Computed properties of TlAlSb2 (P-4m2)

The starting structure is that of InAlSb2 (P-4m2), with In replaced by Tl.

Method
We optimised the atoms and lattice with plane-wave PBEsol in VASP, keeping the symmetry. For comparison we relaxed it with the machine-learned potential PET-OMAD-S.

Computing times, on virtual CPUs of a shared server
Method | k-points | One run
PBEsol (VASP) | 6×6×4 | not given
r2SCAN (VASP) | 6×6×4 | not given
PBE0 (PySCF) | 3×3×2 | 4.6 min on 1 CPU
PET-OMAD-S | n/a | under 1 s on 1 CPU
One run is the wall time to compute the 4-atom cell from scratch, at fixed geometry with those k-points, plus any analysis of its bands, orbitals and charges, which differs between methods.

A review of the runs doubts the band gap from PBE0 (PySCF), as the run may have ended in a false, metastable or unconverged electronic or spin state. A review of the runs doubts the band gap from PBE0 (PySCF), as the k-mesh, or the interpolation on it, may be too coarse.

Structure
The crystal is tetragonal (P-4m2). Its primitive cell in extended XYZ format, in Å:
4
Lattice="4.5208 0 0 0 0 -4.5208 0 6.4171 0" pbc="T T T"
Al 0 0 0
Sb 0 1.465 -2.26
Sb 2.26 4.952 0
Tl 2.26 3.209 -2.26

Al has 4 Sb at 2.69 Å; Tl has 4 Sb at 2.85 Å.

Properties
Formation energy (eV/atom): PBEsol gives 0.049, PET-OMAD-S gives 0.045
Volume per atom (Å³): PBEsol gives 32.79, PET-OMAD-S gives 32.59
Bulk modulus (GPa): PBEsol gives 44, PET-OMAD-S gives 44
Highest TO phonon at Γ (cm⁻¹): PBEsol gives 289, PET-OMAD-S gives 292

It has no band gap in PBEsol.

Stability
At 0 K, PBEsol finds no imaginary vibration at the zone centre. In PBEsol it is unstable against its elements.